Orthorhombic Ta3Pt4Cu from first principles

This crystal was built from Ta3Ru4Cu (Pmmm) by replacing Ru by Pt.

Method
The geometry is from PBEsol (VASP, 500 eV cutoff) under symmetry constraints. Single-point runs followed with TASK (VASP). Values from the machine-learned potential MACE-MPA-0 follow a separate relaxation.

Computing times, on virtual CPUs of a shared AMD EPYC server
Method | k-points | One run
PBEsol (VASP) | 11×9×4 | 1.8 min on 4 CPUs
TASK (VASP) | 11×9×4 | 2.6 min on 8 CPUs
r2SCAN (VASP) | 11×9×4 | 1.9 min on 16 CPUs
MACE-MPA-0 | n/a | under 1 s on 1 CPU
One run is the wall time to compute the 8-atom cell from scratch, at fixed geometry with those k-points, plus any analysis of its bands, orbitals and charges, which differs between methods.

The cell's proportions changed by 35% as it relaxed. TASK is a meta-GGA for band gaps, whose exchange depends strongly on the kinetic energy density, with LDA correlation. The density of states is a broadened average over interpolated bands, and can be 20% or more from the value at the Fermi level itself.

Properties
Formation energy (eV/atom): PBEsol gives −0.506, MACE-MPA-0 gives −0.513
Volume per atom (Å³): PBEsol gives 15.34, MACE-MPA-0 gives 15.80
Bulk modulus (GPa): MACE-MPA-0 gives 241
Density of states at E_F (states/eV per atom): PBEsol gives 0.58, TASK gives 0.50

It has no band gap in PBEsol, and the states at the Fermi level are mainly Ta d and Pt d.

Stability
At 0 K, MACE-MPA-0 finds no imaginary vibration in a supercell of 32 atoms.

Structure
{"space_group": "Pmmm (No. 47)", "abc_angstrom": [3.92, 4, 7.827], "angles": [90, 90, 90], "sites": [["Cu", "1c", 0, 0, 0.5], ["Pt", "1f", 0.5, 0.5, 0], ["Pt", "1h", 0.5, 0.5, 0.5], ["Pt", "2r", 0, 0.5, 0.2516], ["Ta", "1a", 0, 0, 0], ["Ta", "2s", 0.5, 0, 0.2538]]}